Relaxed structures: Ba3SrSi8

One point defect at a time was put into Ba3SrSi8: Si vacancy (site 1 of 2); Ba interstitial; H interstitial. The perfect cell has 24 atoms. Its lattice was held, and the atoms relaxed.

A neutral Si vacancy (site 1 of 2) in Ba3SrSi8 (R32), 24-atom cell, spin-polarized, relaxed in PBEsol (Quantum ESPRESSO):
23
Lattice="-4.6735 8.0948 0 4.6735 8.0948 0 0 -5.3965 -7.6849" pbc="T T T"
Ba -3.486 4.677 -7.656
Si -0.738 3.147 -6.599
Si -1.577 7.2 -6.567
Si 2.367 5.922 -6.542
Si 0.031 5.419 -6.238
Sr -0.006 -0.003 -5.835
Si 0.024 10.78 -5.229
Si -2.292 2.261 -5.014
Si -1.596 9.017 -4.987
Si 3.817 4.913 -4.918
Ba -2.353 5.412 -3.825
Ba 1.279 7.457 -3.847
Ba 0.794 3.158 -3.684
Si 3.946 5.778 -2.688
Si -2.301 8.544 -2.729
Si 0.019 -0.032 -2.555
Sr -0.032 10.851 -1.919
Si -0.006 5.422 -1.389
Si -0.666 7.742 -1.176
Si -1.556 3.59 -1.093
Si 2.343 4.909 -1.136
Ba -3.481 6.098 -0.034
Ba 2.407 8.164 -0.006

A neutral Ba interstitial in Ba3SrSi8 (R32), 24-atom cell, relaxed in PBEsol (Quantum ESPRESSO):
25
Lattice="-4.6735 8.0948 0 4.6735 8.0948 0 0 -5.3965 -7.6849" pbc="T T T"
Ba 1.062 8.73 -7.553
Ba 2.066 4 -6.965
Si -1.368 -1.398 -6.844
Si -0.438 5.54 -6.631
Si -0.968 3.158 -6.529
Si -1.954 7.292 -6.313
Sr 0.158 0.492 -5.325
Si 0.047 11.028 -5.34
Si 4.035 5.229 -4.999
Si -1.528 9.265 -5.021
Si -2.411 2.193 -4.875
Ba 1.289 7.228 -4.239
Ba -2.315 5.397 -3.843
Ba 1.289 3.565 -3.447
Si -2.411 8.601 -2.81
Si -1.528 1.528 -2.664
Si 4.041 5.562 -2.683
Sr 0.158 10.301 -2.36
Si 0.048 -0.234 -2.344
Si -1.954 3.501 -1.372
Si -0.968 7.635 -1.156
Si -0.437 5.253 -1.054
Si -1.369 12.191 -0.841
Ba 2.067 6.793 -0.721
Ba 1.062 2.063 -0.131

A neutral H interstitial in Ba3SrSi8 (R32), 24-atom cell, relaxed in PBEsol (Quantum ESPRESSO):
{"group": "R3", "cell": {"a": 9.347, "c": 23.055}, "sites": [["Ba", "9b", 0.0812, 0.4139, 0.1739], ["Ba", "9b", 0.0871, 0.4167, 0.6743], ["H", "3a", 0, 0, 0.0555], ["Si", "3a", 0, 0, 0.1253], ["Si", "3a", 0, 0, 0.4038], ["Si", "3a", 0, 0, 0.6118], ["Si", "3a", 0, 0, 0.8993], ["Si", "9b", 0.0493, 0.6061, 0.5571], ["Si", "9b", 0.0513, 0.603, 0.0555], ["Si", "9b", 0.1041, 0.7264, 0.7918], ["Si", "9b", 0.1159, 0.7316, 0.2915], ["Sr", "3a", 0, 0, 0.2659], ["Sr", "3a", 0, 0, 0.7552]]}
